Relaxed structures: PtS2Cl6

Hydrostatic pressure was applied to PtS2Cl6. The atoms and the lattice relaxed at each pressure.

PtS2Cl6 (P-1), relaxed in r2SCAN+D3(BJ) (VASP):
{"group": "P-1", "cell": {"a": 4.947, "b": 5.98, "c": 7.958, "alpha": 101.42, "beta": 96.9, "gamma": 101.28}, "sites": [["Cl", "2i", 0.059, 0.5346, 0.2398], ["Cl", "2i", 0.2822, 0.1913, 0.4433], ["Cl", "2i", 0.3246, 0.1043, 0.8271], ["Pt", "1a", 0, 0, 0], ["S", "2i", 0.2866, 0.2856, 0.2134]]}

PtS2Cl6 (P-1), relaxed in rev-vdW-DF2 (VASP):
{"group": "P-1", "cell": {"a": 4.85, "b": 6.051, "c": 8.019, "alpha": 102.25, "beta": 96.98, "gamma": 99.6}, "sites": [["Cl", "2i", 0.0654, 0.5362, 0.2351], ["Cl", "2i", 0.2793, 0.1925, 0.4464], ["Cl", "2i", 0.3242, 0.1062, 0.8269], ["Pt", "1a", 0, 0, 0], ["S", "2i", 0.2965, 0.2769, 0.2133]]}

PtS2Cl6 (P-1), at 1 GPa, relaxed in r2SCAN+D3(BJ) (VASP):
{"group": "P-1", "cell": {"a": 4.89, "b": 5.833, "c": 7.835, "alpha": 100.87, "beta": 97.12, "gamma": 102.44}, "sites": [["Cl", "2i", 0.0504, 0.5405, 0.2441], ["Cl", "2i", 0.2876, 0.1926, 0.4478], ["Cl", "2i", 0.3342, 0.1023, 0.8261], ["Pt", "1a", 0, 0, 0], ["S", "2i", 0.2896, 0.2966, 0.2164]]}

PtS2Cl6 (P-1), at 1 GPa, relaxed in rev-vdW-DF2 (VASP):
{"group": "P-1", "cell": {"a": 4.846, "b": 5.841, "c": 7.86, "alpha": 101.26, "beta": 97.14, "gamma": 101.54}, "sites": [["Cl", "2i", 0.0541, 0.545, 0.241], ["Cl", "2i", 0.2865, 0.1932, 0.4512], ["Cl", "2i", 0.335, 0.1002, 0.8247], ["Pt", "1a", 0, 0, 0], ["S", "2i", 0.2978, 0.2929, 0.2161]]}

PtS2Cl6 (P-1), at 2 GPa, relaxed in r2SCAN+D3(BJ) (VASP):
{"group": "P-1", "cell": {"a": 4.84, "b": 5.734, "c": 7.754, "alpha": 100.54, "beta": 97.3, "gamma": 103.0}, "sites": [["Cl", "2i", 0.0451, 0.5442, 0.246], ["Cl", "2i", 0.2906, 0.193, 0.4505], ["Cl", "2i", 0.3404, 0.1007, 0.8255], ["Pt", "1a", 0, 0, 0], ["S", "2i", 0.2924, 0.3032, 0.218]]}

PtS2Cl6 (P-1), at 2 GPa, relaxed in rev-vdW-DF2 (VASP):
{"group": "P-1", "cell": {"a": 4.818, "b": 5.726, "c": 7.76, "alpha": 100.69, "beta": 97.27, "gamma": 102.48}, "sites": [["Cl", "2i", 0.0473, 0.5493, 0.2439], ["Cl", "2i", 0.2903, 0.1934, 0.4541], ["Cl", "2i", 0.3415, 0.0966, 0.8234], ["Pt", "1a", 0, 0, 0], ["S", "2i", 0.2996, 0.3018, 0.2176]]}

PtS2Cl6 (P-1), at 4 GPa, relaxed in r2SCAN+D3(BJ) (VASP):
{"group": "P-1", "cell": {"a": 4.765, "b": 5.6, "c": 7.631, "alpha": 100.04, "beta": 97.5, "gamma": 103.72}, "sites": [["Cl", "2i", 0.0378, 0.549, 0.2488], ["Cl", "2i", 0.2947, 0.1931, 0.454], ["Cl", "2i", 0.3485, 0.0972, 0.824], ["Pt", "1a", 0, 0, 0], ["S", "2i", 0.2965, 0.3122, 0.2199]]}

PtS2Cl6 (P-1), at 4 GPa, relaxed in rev-vdW-DF2 (VASP):
{"group": "P-1", "cell": {"a": 4.76, "b": 5.581, "c": 7.621, "alpha": 100.02, "beta": 97.42, "gamma": 103.48}, "sites": [["Cl", "2i", 0.0393, 0.5545, 0.2473], ["Cl", "2i", 0.2948, 0.1934, 0.4575], ["Cl", "2i", 0.3494, 0.091, 0.8213], ["Pt", "1a", 0, 0, 0], ["S", "2i", 0.3034, 0.3129, 0.219]]}
